Relaxed structures: Co3Sn4

Films of Co3Sn4 were cut with (0001) or (10-11) faces. Each has the bulk's composition, and bare surfaces. The in-plane lattice was held at the bulk's, and all atoms relaxed.

Co3Sn4 (R-3m), relaxed in r2SCAN (our DFT code):
{"group": "R-3m", "cell": {"a": 4.038, "c": 26.573}, "sites": [["Co", "3a", 0, 0, 0], ["Co", "6c", 0, 0, 0.093], ["Sn", "6c", 0, 0, 0.2006], ["Sn", "6c", 0, 0, 0.3787]]}

Co3Sn4 (R-3m), relaxed in PBEsol (our DFT code):
{"group": "R-3m", "cell": {"a": 4.012, "c": 26.516}, "sites": [["Co", "3a", 0, 0, 0], ["Co", "6c", 0, 0, 0.0929], ["Sn", "6c", 0, 0, 0.2007], ["Sn", "6c", 0, 0, 0.3786]]}

Co3Sn4 (R-3m), relaxed in r2SCAN+rVV10 (our DFT code):
{"group": "R-3m", "cell": {"a": 4.022, "c": 26.476}, "sites": [["Co", "3a", 0, 0, 0], ["Co", "6c", 0, 0, 0.0931], ["Sn", "6c", 0, 0, 0.2005], ["Sn", "6c", 0, 0, 0.3787]]}

Co3Sn4 (R-3m), relaxed in LDA (CP2K):
{"group": "R-3m", "cell": {"a": 3.979, "c": 26.287}, "sites": [["Co", "3a", 0, 0, 0], ["Co", "6c", 0, 0, 0.0928], ["Sn", "6c", 0, 0, 0.2004], ["Sn", "6c", 0, 0, 0.3786]]}

The (0001) surface of Co3Sn4 (R-3m), 8.8 Å film, relaxed in r2SCAN (our DFT code):
7
Lattice="4.0372 0 0 -2.0186 3.4963 0 0 0 20.0223" pbc="T T F"
Sn 0 0 6.586
Co 0 2.331 7.58
Sn 2.019 1.165 8.81
Co 0 2.331 10.011
Sn 0 0 11.212
Co 0 2.331 12.442
Sn 2.019 1.165 13.436

The (0001) surface of Co3Sn4 (R-3m), 8.8 Å film, relaxed in PBEsol (our DFT code):
7
Lattice="4.0126 0 0 -2.0063 3.475 0 0 0 20.0223" pbc="T T F"
Sn 0 0 6.59
Co 0 2.317 7.586
Sn 2.006 1.158 8.818
Co 0 2.317 10.011
Sn 0 0 11.205
Co 0 2.317 12.436
Sn 2.006 1.158 13.433

The (0001) surface of Co3Sn4 (R-3m), 8.8 Å film, relaxed in r2SCAN+rVV10 (our DFT code):
7
Lattice="4.0218 0 0 -2.0109 3.483 0 0 0 20.0223" pbc="T T F"
Sn 0 0 6.589
Co 0 2.322 7.584
Sn 2.011 1.161 8.816
Co 0 2.322 10.011
Sn 0 0 11.207
Co 0 2.322 12.439
Sn 2.011 1.161 13.433

The (0001) surface of Co3Sn4 (R-3m), 8.8 Å film, relaxed in LDA (CP2K):
7
Lattice="3.9781 0 0 -1.989 3.4451 0 0 0 20.0223" pbc="T T F"
Sn 0 0 6.611
Co 0 2.297 7.599
Sn 1.989 1.148 8.83
Co 0 2.297 10.011
Sn 0 0 11.193
Co 0 2.297 12.423
Sn 1.989 1.148 13.412

The (10-11) surface of Co3Sn4 (R-3m), 10.3 Å film, relaxed in r2SCAN (our DFT code):
21
Lattice="9.162 -0.004 0 -0.8878 3.9384 0 0 0 22.5049" pbc="T T F"
Sn 3.172 0.715 6.893
Sn 6.742 3.589 6.893
Co 5.811 1.31 7.486
Co 8.373 1.887 7.83
Co 1.535 2.415 8.1
Sn 4.153 3.005 8.463
Sn 0.672 0.151 9.112
Sn 6.829 1.539 9.899
Sn 2.196 2.564 10.586
Co 5.016 3.2 10.902
Co 7.388 3.735 11.252
Co 1.487 0.335 11.603
Sn 4.306 0.971 11.918
Sn -0.326 1.996 12.606
Sn 5.831 3.384 13.392
Sn 2.349 0.529 14.042
Co 4.968 1.12 14.405
Co 7.291 1.644 14.675
Co 0.691 2.225 15.019
Sn 3.331 2.82 15.612
Sn 8.035 3.88 15.611

The (10-11) surface of Co3Sn4 (R-3m), 10.3 Å film, relaxed in PBEsol (our DFT code):
21
Lattice="9.1356 0.0027 0 -0.8824 3.9144 0 0 0 22.5049" pbc="T T F"
Sn 3.141 0.708 6.922
Sn 6.721 3.572 6.914
Co 5.791 1.305 7.512
Co 8.343 1.881 7.844
Co 1.524 2.4 8.11
Sn 4.14 2.99 8.484
Sn 0.659 0.149 9.136
Sn 6.808 1.535 9.917
Sn 2.188 2.55 10.591
Co 4.997 3.183 10.9
Co 7.37 3.718 11.252
Co 1.489 0.336 11.605
Sn 4.298 0.969 11.914
Sn -0.322 1.984 12.587
Sn 5.827 3.37 13.369
Sn 2.346 0.529 14.02
Co 4.962 1.119 14.395
Co 7.278 1.641 14.661
Co 0.695 2.213 14.993
Sn 3.345 2.811 15.583
Sn 8.018 3.864 15.591

The (10-11) surface of Co3Sn4 (R-3m), 10.3 Å film, relaxed in r2SCAN+rVV10 (our DFT code):
21
Lattice="9.1264 -0.0041 0 -0.8844 3.9233 0 0 0 22.5049" pbc="T T F"
Sn 3.156 0.711 6.901
Sn 6.72 3.576 6.895
Co 5.787 1.305 7.489
Co 8.346 1.881 7.834
Co 1.528 2.406 8.107
Sn 4.139 2.994 8.473
Sn 0.666 0.15 9.126
Sn 6.802 1.533 9.9
Sn 2.19 2.555 10.587
Co 4.993 3.187 10.901
Co 7.359 3.72 11.252
Co 1.484 0.334 11.604
Sn 4.287 0.966 11.917
Sn -0.325 1.988 12.605
Sn 5.811 3.371 13.379
Sn 2.338 0.527 14.032
Co 4.949 1.116 14.398
Co 7.258 1.636 14.671
Co 0.69 2.217 15.016
Sn 3.321 2.81 15.604
Sn 7.999 3.864 15.61

The (10-11) surface of Co3Sn4 (R-3m), 10.3 Å film, relaxed in LDA (CP2K):
21
Lattice="9.0612 0.0036 0 -0.8748 3.8807 0 0 0 22.5049" pbc="T T F"
Sn 6.667 3.542 6.929
Sn 3.122 0.704 6.969
Co 5.754 1.297 7.549
Co 8.266 1.863 7.87
Co 1.5 2.377 8.133
Sn 4.106 2.964 8.504
Sn 0.648 0.146 9.149
Sn 6.749 1.521 9.935
Sn 2.185 2.532 10.59
Co 4.957 3.156 10.909
Co 7.31 3.687 11.252
Co 1.477 0.333 11.596
Sn 4.249 0.958 11.915
Sn -0.315 1.968 12.57
Sn 5.786 3.343 13.356
Sn 2.328 0.525 14.001
Co 4.934 1.112 14.372
Co 7.229 1.63 14.635
Co 0.68 2.192 14.956
Sn 3.312 2.786 15.536
Sn 7.953 3.832 15.576
